Monoclinic Zn2Cr3FeO8 from first principles

The starting structure is Materials Project mp-1215741.

Method
VASP relaxed the atoms and the lattice in PBE+U, with PBE PAW potentials (O, Cr_pv, Fe_pv, Zn), a 520 eV cutoff, Gaussian smearing of 0.05 eV, U = 3.7 eV on Cr d, U = 5.3 eV on Fe d and 5×5×5 k-points along the computed cell's own vectors. r2SCAN was run once at that geometry, with no U, from the same starting spins. Its potential for Cr has the 3p shell in the core. The spins are collinear and spin–orbit coupling is left out, so no moment has an orbital part. An atom's moment is the part within a sphere round it, so the atoms' moments needn't add up to the cell's. In a test, such moments on V to Ni lay typically 0.2 to 0.4 μB from measured ordered moments. In a test, a search of spin orders like the one below ended with antiparallel spins for three in four known antiferromagnets, and with parallel ones for seven in eight ferromagnets.

Computing times, on virtual CPUs of a shared Intel Xeon server
Method | k-points | Work | Runs | Total CPU time
PBE+U (VASP) | 5×5×5 | 1 cell of 14 atoms, relaxed | 7 | 5.2 h
r2SCAN (VASP) | 5×5×5 | 1 cell of 14 atoms, fixed geometry | 1 | 40 min
A total includes any relaxation, mostly from another method's geometry, and further runs for band edges, spin states, other properties or references, whose cells and meshes can differ.

The relaxed crystal lies within 0.1 Å of the higher symmetry R-3m. In a test of crystals so near a higher symmetry, about one in twenty had stopped over 1 meV per atom short of its minimum. The PBE+U formation energy is against the pure elements, each relaxed by the same method but with no U on Cr or Fe. It includes the fitted corrections of Wang et al. (2021) that the Materials Project uses: −0.687 eV for each O, −1.999 eV for each Cr and −2.256 eV for each Fe. In a test on known compounds, such values lay typically 0.05 eV per atom from measured enthalpies, and over 0.18 in one case of ten. It doesn't show whether the crystal is stable against other compounds.

Structure
The crystal is monoclinic (C2/m). Its 14-atom cell in POSCAR format:
Zn2Cr3FeO8
1.0
3.0082 1.7223 4.9
-3.0082 1.7223 4.9
0 -3.4624 4.9064
O Cr Fe Zn
8 3 1 2
Direct
0.7396 0.7396 0.7375
0.2604 0.2604 0.2625
0.2833 0.7385 0.7402
0.7385 0.2833 0.7402
0.7408 0.7408 0.2836
0.7167 0.2615 0.2598
0.2615 0.7167 0.2598
0.2592 0.2592 0.7164
0 0.5 0.5
0.5 0 0.5
0.5 0.5 0
0.5 0.5 0.5
0.1242 0.1242 0.1248
0.8758 0.8758 0.8752

Spin moments in μB, in the same order of atoms:
PBE+U: 0.01 0.01 0.09 0.09 0.11 0.09 0.09 0.11 −2.94 −2.94 2.92 4.29 0.01 0.01
r2SCAN: 0.00 0.00 0.11 0.11 0.11 0.11 0.11 0.11 −2.86 −2.86 2.85 4.13 0.01 0.01

Results
Net spin moment of the 14-atom cell: PBE+U gives 2.00 μB, r2SCAN gives 2.00 μB
Formation energy: PBE+U gives −2.140 eV/atom
Volume: PBE+U gives 10.92 Å³ per atom

In PBE+U the state given has antiparallel spins that don't cancel, and a gap at the computed k-points. Its spins started with sizes of 4 μB on Cr and 5 μB on Fe. The crystal was first relaxed from a start with parallel spins, and two other patterns of signs were then tried at that geometry. The lower lay 19 meV per atom of Cr or Fe below the first state, so it was relaxed in its turn and is the one given. The first had parallel spins, with a net moment of 14.00 μB for this cell. An order that wasn't tried may lie lower. The relaxation kept the symmetry of the atoms and their starting spins. Any distortions of under 0.02 Å were then averaged out. The crystal started in the space group R-3m and ended in C2/m. That change may belong to this one state at 0 K, and need not be seen in a sample.